Relaxed structures: In3BiTe4

In In3BiTe4, every In atom was replaced by Li, Au or Tl. Each began in the structure of In3BiTe4, and the atoms and the lattice relaxed within its symmetry.

In3BiTe4 (I4/mmm), relaxed in PBEsol (VASP):
{"group": "I4/mmm", "cell": {"a": 6.239, "c": 12.56}, "sites": [["Bi", "2a", 0, 0, 0], ["In", "2b", 0, 0, 0.5], ["In", "4d", 0, 0.5, 0.25], ["Te", "4c", 0, 0.5, 0], ["Te", "4e", 0, 0, 0.2505]]}

Li3BiTe4 (I4/mmm), unstable to distortion according to a learned potential, relaxed in PBEsol (VASP):
{"group": "I4/mmm", "cell": {"a": 5.981, "c": 11.709}, "sites": [["Bi", "2a", 0, 0, 0], ["Li", "2b", 0, 0, 0.5], ["Li", "4d", 0, 0.5, 0.25], ["Te", "4c", 0, 0.5, 0], ["Te", "4e", 0, 0, 0.2602]]}

Au3BiTe4 (I4/mmm), unstable to distortion according to a learned potential, relaxed in PBEsol (VASP):
{"group": "I4/mmm", "cell": {"a": 5.912, "c": 11.64}, "sites": [["Au", "2b", 0, 0, 0.5], ["Au", "4d", 0, 0.5, 0.25], ["Bi", "2a", 0, 0, 0], ["Te", "4c", 0, 0.5, 0], ["Te", "4e", 0, 0, 0.2632]]}

Tl3BiTe4 (I4/mmm), relaxed in PBEsol (VASP):
{"group": "I4/mmm", "cell": {"a": 6.303, "c": 12.918}, "sites": [["Bi", "2a", 0, 0, 0], ["Te", "4c", 0, 0.5, 0], ["Te", "4e", 0, 0, 0.2425], ["Tl", "2b", 0, 0, 0.5], ["Tl", "4d", 0, 0.5, 0.25]]}

Au3BiTe4 (I4/mmm), held on the lattice of In3BiTe4, relaxed in r2SCAN (VASP):
{"group": "I4/mmm", "cell": {"a": 6.306, "c": 12.747}, "sites": [["Au", "2b", 0, 0, 0.5], ["Au", "4d", 0, 0.5, 0.25], ["Bi", "2a", 0, 0, 0], ["Te", "4c", 0, 0.5, 0], ["Te", "4e", 0, 0, 0.2597]]}

Au3BiTe4 (I4/mmm), held on the lattice of In3BiTe4, relaxed in PBEsol (VASP):
{"group": "I4/mmm", "cell": {"a": 6.238, "c": 12.563}, "sites": [["Au", "2b", 0, 0, 0.5], ["Au", "4d", 0, 0.5, 0.25], ["Bi", "2a", 0, 0, 0], ["Te", "4c", 0, 0.5, 0], ["Te", "4e", 0, 0, 0.2647]]}
